Relaxed structures: In2AlAsSb2

The amount of Si in In2AlAsSb2 was varied, by putting it in place of one In atom (next to 4 Sb) in cells of 54, 24 and 12 atoms. In each cell the atoms and the lattice relaxed.

Si substituting for In (next to 4 Sb) in In2AlAsSb2 (P3m1), 5.56% Si, relaxed in PBEsol:
{"group": "R3m", "cell": {"a": 13.211, "c": 32.495}, "sites": [["Al", "9b", 0.1098, 0.2195, 0.8841], ["Al", "9b", 0.1108, 0.2216, 0.5507], ["Al", "9b", 0.1108, 0.2216, 0.2173], ["As", "9b", 0.2221, 0.111, 0.1986], ["As", "9b", 0.2221, 0.4442, 0.5323], ["As", "9b", 0.2221, 0.4442, 0.199], ["In", "3a", 0, 0, 0.3323], ["In", "3a", 0, 0, 0.6658], ["In", "9b", 0.221, 0.1105, 0.1166], ["In", "9b", 0.2215, 0.1108, 0.4513], ["In", "9b", 0.2218, 0.1109, 0.7845], ["In", "18c", 0.0018, 0.3341, 0.6659], ["Sb", "3a", 0, 0, 0.0791], ["Sb", "3a", 0, 0, 0.4181], ["Sb", "3a", 0, 0, 0.7515], ["Sb", "9b", 0.1052, 0.2105, 0.9675], ["Sb", "9b", 0.1109, 0.2217, 0.6325], ["Sb", "9b", 0.111, 0.5555, 0.966], ["Sb", "18c", 0.0001, 0.3328, 0.4183], ["Si", "3a", 0, 0, 0.9974]]}

Si substituting for In (next to 4 Sb) in In2AlAsSb2 (P3m1), 12.5% Si, relaxed in PBEsol:
{"group": "P3m1", "cell": {"a": 8.777, "c": 10.813}, "sites": [["Al", "1b", "1/3", "2/3", 0.3138], ["Al", "3d", 0.3277, 0.1638, 0.3202], ["As", "1c", "2/3", "1/3", 0.276], ["As", "3d", 0.1652, 0.3305, 0.2599], ["In", "1c", "2/3", "1/3", 0.0306], ["In", "3d", 0.0025, 0.5013, 0.6653], ["In", "3d", 0.165, 0.33, 0.0152], ["Sb", "1a", 0, 0, 0.9025], ["Sb", "1b", "1/3", "2/3", 0.5604], ["Sb", "3d", 0.3187, 0.1593, 0.5691], ["Sb", "3d", 0.5019, 0.0039, 0.9229], ["Si", "1a", 0, 0, 0.6591]]}

Si substituting for In (next to 4 Sb) in In2AlAsSb2 (P3m1), 25% Si, relaxed in PBEsol:
12
Lattice="4.4121 0 0 -2.206 3.821 0 0 0 21.0835" pbc="T T T"
In 0 0 0.304
As 0 0 2.958
Al 0 2.547 3.535
Sb 0 2.547 6.237
Si 2.206 1.274 6.904
Sb 2.206 1.274 9.477
In 0 0 10.544
As 0 0 13.177
Al 0 2.547 13.796
Sb 0 2.547 16.454
In 2.206 1.274 17.523
Sb 2.206 1.274 20.322
